Pb5SnS3Se3 (Cm)

The starting structure is that of PbSe (Fm-3m), with 1/6 of the Pb replaced by Sn and 1/2 of the Se replaced by S in one ordered arrangement.

PBEsol: plane-wave DFT (GPAW), gave the structure
HSEsol: hybrid DFT (VASP), at the PBEsol geometry
PET-MAD-S 1.6: machine-learned potential, relaxed for itself

Computing times, on virtual CPUs of a shared server
Method | k-points | One run
PBEsol (GPAW) | 7×4×3 | 9.6 min on 6 CPUs
SCAN (VASP) | 7×4×3 | not given
HSEsol (VASP) | 4×2×2 | not given
PET-MAD-S 1.6 | n/a | under 1 s on 1 CPU
One run is the wall time to compute the 12-atom cell from scratch, at fixed geometry with those k-points, plus any analysis of its bands, orbitals and charges, which differs between methods.

Spin-orbit coupling is left out of the properties listed below, though the crystal holds Pb. The formation energy's elemental references include the S8 molecule.

Property | Method and value
Band gap (eV) | HSEsol gives 0.39
Formation energy (eV/atom) | PBEsol gives −0.523, PET-MAD-S 1.6 gives −0.645
Volume per atom (Å³) | PBEsol gives 26.56, PET-MAD-S 1.6 gives 27.82
Bulk modulus (GPa) | PET-MAD-S 1.6 gives 50

All-electron LDA (VWN) in the program FLEUR disagrees on the band gap, giving 0.05 eV.

The polar vibrations of monochalcogenides of Ge, Sn or Pb are sensitive to the pseudopotential, the basis and, with a narrow gap or none, the k-mesh. Under one functional, two programs can differ on them by tens of cm⁻¹, and even on whether the cell is stable, so a difference between methods needn't come from the functional. At 0 K, local-orbital PBE in the program CP2K finds almost no stiffness against one strain.

data_Pb5SnS3Se3
_symmetry_space_group_name_H-M 'Cm'
_symmetry_Int_Tables_number 8
_cell_length_a 21.925
_cell_length_b 4.22
_cell_length_c 7.307
_cell_angle_alpha 90
_cell_angle_beta 109.45
_cell_angle_gamma 90
loop_
_atom_site_label
_atom_site_fract_x
_atom_site_fract_y
_atom_site_fract_z
S1 0.0815 0 0.4064
S2 0.5835 0 0.9196
S3 0.7469 0 0.7471
Se1 0.2487 0 0.2437
Se2 0.4222 0 0.0812
Se3 0.9167 0 0.5865
Sn1 0.0059 0 0.0068
Pb1 0.5031 0 0.509
Pb2 0.6637 0 0.3372
Pb3 0.1639 0 0.8278
Pb4 0.3294 0 0.6713
Pb5 0.8344 0 0.1631